Trigonal RuPdTiSi6 from first principles

This crystal was derived from RuCoNiSi6 (P3m1; itself made from NiSi2 by substitution) by replacing Co by Pd, then replacing Ni by Ti.

The geometry is from LDA (GPAW, 600 eV cutoff) under symmetry constraints. Values from the machine-learned potential MACE-MPA-0 and RPBE (VASP) follow a separate relaxation.

Computing times, on virtual CPUs of a shared server
Method | k-points | One run
LDA (GPAW) | 9×9×3 | 2.2 min on 2 CPUs
RPBE (VASP) | 9×9×3 | not given
r2SCAN (VASP) | 9×9×3 | not given
MACE-MPA-0 | n/a | under 1 s on 1 CPU
One run is the wall time to compute the 9-atom cell from scratch, at fixed geometry with those k-points, plus any analysis of its bands, orbitals and charges, which differs between methods.

The cell's proportions changed by 24% as it relaxed. A machine-learned potential finds that this structure, once disturbed, distorts and gains at least 9 meV per atom. The density of states is a broadened average over interpolated bands, and can be 20% or more from the value at the Fermi level itself.

The crystal is trigonal (P3m1). Its primitive cell in extended XYZ format, in Å:
9
Lattice="-1.8588 3.2195 0 -1.8588 -3.2195 0 0 0 11.4364" pbc="T T T"
Si -1.859 1.073 10.234
Si 0 0 9.075
Si -1.859 -1.073 6.12
Si -1.859 1.073 4.945
Si 0 0 2.7
Si -1.859 -1.073 1.279
Pd 0 0 0.105
Ti -1.859 1.073 7.61
Ru -1.859 -1.073 3.676

Property | LDA | MACE-MPA-0 | RPBE
Formation energy (eV/atom) | −0.342 | −0.258 | n/a
Volume per atom (Å³) | 15.21 | 15.78 | 16.17
Bulk modulus (GPa) | n/a | 106 | n/a
Density of states at E_F (states/eV per atom) | 0.46 | n/a | 0.48

It has no band gap in LDA.

At 0 K, MACE-MPA-0 finds it unstable, with imaginary vibration in a supercell of 36 atoms (down to 157i cm⁻¹).